Relaxed structures: Ti3Co4Al5

One point defect at a time was put into Ti3Co4Al5: Al vacancy (site 2 of 5); Al-on-Ti antisite (site 2 of 3). The perfect cell has 24 atoms. Its lattice was held, and the atoms relaxed.

A neutral Al vacancy (site 2 of 5) in Ti3Co4Al5 (Pm), 24-atom cell, relaxed in PBEsol:
23
Lattice="-5.4068 3.62 0.0035 -5.4068 -3.62 0.0035 2.6981 0 8.0955" pbc="T T T"
Al -8.169 0 0.054
Ti 0.018 0 0.107
Co -4.116 -1.613 1.269
Co -4.116 1.613 1.269
Al -6.807 -1.787 1.388
Al -6.807 1.787 1.388
Ti -8.71 0 2.715
Al -5.325 0 2.682
Ti -2.739 0 2.822
Co -4.035 -1.736 4.114
Al -6.874 -1.642 4.139
Al -6.874 1.642 4.139
Co -4.035 1.736 4.114
Ti 0.301 0 5.225
Co -2.456 0 5.398
Co -8.097 0 5.498
Ti -4.965 0 5.467
Co -4.044 -1.864 6.71
Al -1.367 -1.855 6.7
Co -4.044 1.864 6.71
Al -1.367 1.855 6.7
Ti -2.832 0 7.899
Al 0.008 0 8.072

A neutral Al-on-Ti antisite (site 2 of 3) in Ti3Co4Al5 (Pm), 24-atom cell, relaxed in PBEsol:
24
Lattice="-5.4068 3.62 0.0035 -5.4068 -3.62 0.0035 2.6981 0 8.0955" pbc="T T T"
Al -8.201 0 0.013
Al -2.836 0 0.088
Co -4.108 -1.929 1.311
Al -6.843 -1.799 1.325
Al -6.843 1.799 1.325
Co -4.108 1.929 1.311
Al -5.288 0 2.606
Al 0.007 0 2.663
Ti -2.758 0 2.784
Al -8.298 0 2.862
Co -4.045 -1.786 4.081
Co -4.045 1.786 4.081
Al -1.407 -1.802 4.163
Al -1.407 1.802 4.163
Ti -5.026 0 5.348
Ti 0.373 0 5.42
Co -7.994 0 5.455
Co -2.603 0 5.474
Co -4.067 -1.788 6.709
Al -1.377 -1.813 6.708
Co -4.067 1.788 6.709
Al -1.377 1.813 6.708
Ti 2.534 0 7.926
Ti -2.79 0 7.987
